Mo2Co5Ir (Amm2)

This crystal was built from MoCo3 (P63/mmc) by replacing 16.7% of the Co by Rh in an ordered pattern, then replacing Rh by Ir.

We optimised the atoms and lattice with plane-wave PBEsol in our DFT code, keeping the symmetry. We then ran the hybrid HSE06 (our DFT code) and MS-PBEl (VASP) on the result. For comparison we relaxed it with the machine-learned potential SevenNet-l3i5.

Computing times, on virtual CPUs of a shared AMD EPYC server
Method | k-points | One run
PBEsol (our DFT code) | 9×9×10 | 2.2 min on 2 CPUs
MS-PBEl (VASP) | 9×9×10 | not given
r2SCAN (VASP) | 9×9×10 | not given
HSE06 (our DFT code) | 7×7×8 | 2.4 min on 12 CPUs
HSE03 (our DFT code) | 7×7×8 | 2.2 min on 12 CPUs
SevenNet-l3i5 | n/a | under 1 s on 1 CPU
One run is the wall time to compute the 8-atom cell from scratch, at fixed geometry with those k-points, plus any analysis of its bands, orbitals and charges, which differs between methods.

HSE06 tends to make a metal's bands too wide and its moments too large, so a GGA is often nearer to measurement. MS-PBEl is a meta-GGA “made simple”, meant for molecules on metals. The density of states is a broadened average over interpolated bands, and can be 20% or more from the value at the Fermi level itself. The spins were started parallel, and another order may lie lower.

The crystal is orthorhombic (Amm2). Its primitive cell in extended XYZ format, in Å:
8
Lattice="0 0 5.1678 4.4259 0 -2.5839 0 4.093 0" pbc="T T T"
Ir 3.008 1.023 2.584
Co 1.44 3.07 0
Co 3.725 3.07 -1.291
Co 0.73 1.023 3.911
Co 0.73 1.023 1.257
Co 3.725 3.07 1.291
Mo 2.939 1.023 0
Mo 1.409 3.07 2.584

Property | Method and value
Formation energy (eV/atom) | PBEsol gives −0.137, SevenNet-l3i5 gives −0.114
Spin moment per atom (μB) | PBEsol gives 0.18, HSE06 gives 0.82, MS-PBEl gives 0.38
Volume per atom (Å³) | PBEsol gives 11.70, SevenNet-l3i5 gives 12.27
Bulk modulus (GPa) | SevenNet-l3i5 gives 264
Density of states at E_F (states/eV per atom) | PBEsol gives 0.84, HSE06 gives 0.44, MS-PBEl gives 0.60

It has no band gap in PBEsol, and the states at the Fermi level are mainly Co d. It has none in HSE06 or HSE03 either.

At 0 K, SevenNet-l3i5 finds no imaginary vibration in a supercell of 64 atoms.